Relaxed structures: YIr4Ga6

Films of YIr4Ga6 with (001) faces were cut to different thicknesses. Each has the bulk's composition, and bare surfaces. Indices refer to the conventional cell of the ordered crystal (I-42m). The in-plane lattice was held at the bulk's, and all atoms relaxed.

YIr4Ga6 (I-42m), relaxed in PBEsol:
{"group": "I-42m", "cell": {"a": 6.495, "c": 9.23}, "sites": [["Ga", "4c", 0, 0.5, 0], ["Ga", "8i", 0.1746, 0.1746, 0.2969], ["Ir", "8i", 0.1822, 0.1822, 0.5793], ["Y", "2a", 0, 0, 0]]}

The (001) surface of YIr4Ga6 (I-42m), 4.6 Å film, relaxed in r2SCAN:
11
Lattice="6.5285 0 0 0 6.5285 0 0 0 16.7506" pbc="T T F"
Ga 0.947 0.947 6.547
Ga 5.581 5.581 6.547
Ir 5.237 1.292 7.744
Ir 1.292 5.237 7.744
Ga 3.264 0 8.375
Ga 0 3.264 8.375
Y 3.264 3.264 8.375
Ir 1.292 1.292 9.006
Ir 5.237 5.237 9.006
Ga 5.581 0.947 10.204
Ga 0.947 5.581 10.204

The (001) surface of YIr4Ga6 (I-42m), 4.6 Å film, relaxed in PBEsol:
11
Lattice="6.4946 0 0 0 6.4946 0 0 0 16.7506" pbc="T T F"
Ga 0.962 0.962 6.556
Ga 5.532 5.532 6.556
Ir 5.213 1.282 7.72
Ir 1.282 5.213 7.72
Ga 3.247 0 8.375
Ga 0 3.247 8.375
Y 3.247 3.247 8.375
Ir 1.282 1.282 9.03
Ir 5.213 5.213 9.03
Ga 5.532 0.962 10.195
Ga 0.962 5.532 10.195

The (001) surface of YIr4Ga6 (I-42m), 9.2 Å film, relaxed in r2SCAN:
22
Lattice="6.5285 0 0 0 6.5285 0 0 0 21.3663" pbc="T T F"
Ga 0.98 0.98 6.61
Ga 5.548 5.548 6.61
Ir 5.214 1.315 7.665
Ir 1.315 5.214 7.665
Ga 3.264 0 8.437
Ga 0 3.264 8.437
Y 3.264 3.264 8.546
Ir 1.128 1.128 9.15
Ir 5.4 5.4 9.15
Ga 5.339 1.189 10.215
Ga 1.189 5.339 10.215
Ga 2.075 2.075 11.151
Ga 4.454 4.454 11.151
Ir 4.393 2.136 12.217
Ir 2.136 4.393 12.217
Y 0 0 12.82
Ga 3.264 0 12.929
Ga 0 3.264 12.929
Ir 1.949 1.949 13.702
Ir 4.579 4.579 13.702
Ga 4.245 2.284 14.756
Ga 2.284 4.245 14.756

The (001) surface of YIr4Ga6 (I-42m), 9.2 Å film, relaxed in PBEsol:
22
Lattice="6.4946 0 0 0 6.4946 0 0 0 21.3663" pbc="T T F"
Ga 0.991 0.991 6.602
Ga 5.504 5.504 6.602
Ir 5.182 1.313 7.651
Ir 1.313 5.182 7.651
Ga 3.247 0 8.458
Ga 0 3.247 8.458
Y 3.247 3.247 8.569
Ir 1.092 1.092 9.15
Ir 5.402 5.402 9.15
Ga 5.285 1.21 10.221
Ga 1.21 5.285 10.221
Ga 2.037 2.037 11.145
Ga 4.457 4.457 11.145
Ir 4.34 2.155 12.217
Ir 2.155 4.34 12.217
Y 0 0 12.797
Ga 3.247 0 12.909
Ga 0 3.247 12.909
Ir 1.934 1.934 13.715
Ir 4.56 4.56 13.715
Ga 4.238 2.257 14.764
Ga 2.257 4.238 14.764

The (001) surface of YIr4Ga6 (I-42m), 13.8 Å film, relaxed in r2SCAN:
33
Lattice="6.5285 0 0 0 6.5285 0 0 0 25.982" pbc="T T F"
Ga 0.992 0.992 6.592
Ga 5.537 5.537 6.592
Ir 5.223 1.305 7.665
Ir 1.305 5.223 7.665
Ga 3.264 0 8.469
Ga 0 3.264 8.469
Y 3.264 3.264 8.568
Ir 1.151 1.151 9.125
Ir 5.377 5.377 9.125
Ga 5.369 1.159 10.228
Ga 1.159 5.369 10.228
Ga 2.097 2.097 11.154
Ga 4.432 4.432 11.154
Ir 4.446 2.083 12.233
Ir 2.083 4.446 12.233
Y 0 0 12.991
Ga 3.264 0 12.991
Ga 0 3.264 12.991
Ir 2.083 2.083 13.749
Ir 4.446 4.446 13.749
Ga 4.432 2.097 14.828
Ga 2.097 4.432 14.828
Ga 1.159 1.159 15.754
Ga 5.369 5.369 15.754
Ir 5.377 1.151 16.857
Ir 1.151 5.377 16.857
Y 3.264 3.264 17.414
Ga 3.264 0 17.513
Ga 0 3.264 17.513
Ir 1.305 1.305 18.317
Ir 5.223 5.223 18.317
Ga 5.537 0.992 19.39
Ga 0.992 5.537 19.39

The (001) surface of YIr4Ga6 (I-42m), 13.8 Å film, relaxed in PBEsol:
33
Lattice="6.4946 0 0 0 6.4946 0 0 0 25.982" pbc="T T F"
Ga 0.999 0.999 6.587
Ga 5.495 5.495 6.587
Ir 5.191 1.303 7.656
Ir 1.303 5.191 7.656
Ga 3.247 0 8.485
Ga 0 3.247 8.485
Y 3.247 3.247 8.599
Ir 1.122 1.122 9.124
Ir 5.372 5.372 9.124
Ga 5.327 1.168 10.234
Ga 1.168 5.327 10.234
Ga 2.063 2.063 11.153
Ga 4.432 4.432 11.153
Ir 4.41 2.085 12.236
Ir 2.085 4.41 12.236
Y 0 0 12.991
Ga 3.247 0 12.991
Ga 0 3.247 12.991
Ir 2.085 2.085 13.746
Ir 4.41 4.41 13.746
Ga 4.432 2.063 14.829
Ga 2.063 4.432 14.829
Ga 1.168 1.168 15.748
Ga 5.327 5.327 15.748
Ir 5.372 1.122 16.858
Ir 1.122 5.372 16.858
Y 3.247 3.247 17.383
Ga 3.247 0 17.497
Ga 0 3.247 17.497
Ir 1.303 1.303 18.326
Ir 5.191 5.191 18.326
Ga 5.495 0.999 19.395
Ga 0.999 5.495 19.395
